Hexagonal Ca3AgAl3Sn2 from first principles

This crystal was built from Ca3PtAl3Sn2 (P-62m) by replacing Pt by Ag.

How was it computed?
We optimised the atoms and lattice with plane-wave r2SCAN in our DFT code, keeping the symmetry. For comparison we relaxed it with PBEsol (our DFT code) and the machine-learned potential PET-OMAD-S.

Computing times, on virtual CPUs of a shared AMD EPYC server
Method | k-points | One run
r2SCAN (our DFT code) | 5×5×8 | 46 s on 1 CPU
PBEsol (our DFT code) | 5×5×8 | 26 s on 1 CPU
rSCAN (GPAW) | 5×5×8 | not given
TM (VASP) | 5×5×8 | not given
HSE06 (our DFT code) | 5×5×8 | 79 s on 6 CPUs
PET-OMAD-S | n/a | under 1 s on 1 CPU
One run is the wall time to compute the 9-atom cell from scratch, at fixed geometry with those k-points, plus any analysis of its bands, orbitals and charges, which differs between methods.

The resistivity is only the part that phonons cause in a perfect, ordered crystal, by the Boltzmann equation with harmonic phonons and no thermal expansion. In tests, half of 74 compounds measured 1.1 to 2 times r2SCAN's value, or 1.2 to 2.1 times PBEsol's, in part from their defects. A quarter measured more, carbides often several times as much, and a few about a third less than was computed. The mean over directions is the inverse of the mean conductivity, and is near a polycrystal's value.

Where are the atoms?
{"space_group": "P-62m (No. 189)", "abc_angstrom": [7.288, 7.288, 4.575], "angles": [90, 90, 120], "sites": [["Al", "3g", 0, 0.2264, 0.5], ["Ca", "3f", 0, 0.582, 0], ["Sn", "2d", 0.3333, 0.6667, 0.5], ["Ag", "1a", 0, 0, 0]]}

What does the calculation predict?
Property | Method and value
Formation energy (eV/atom) | r2SCAN gives −0.492, PBEsol gives −0.485, PET-OMAD-S gives −0.478
Volume per atom (Å³) | r2SCAN gives 23.39, PBEsol gives 22.79, PET-OMAD-S gives 22.76
Resistivity from phonons at 300 K (mean over directions), in μΩ cm | r2SCAN gives 33.0, PBEsol gives 32.5
Bulk modulus (GPa) | PBEsol gives 56, PET-OMAD-S gives 53

It has no band gap in r2SCAN. It has none in HSE06 either.

What is known of its stability?
At 0 K, r2SCAN finds no imaginary vibration in a supercell of 108 atoms.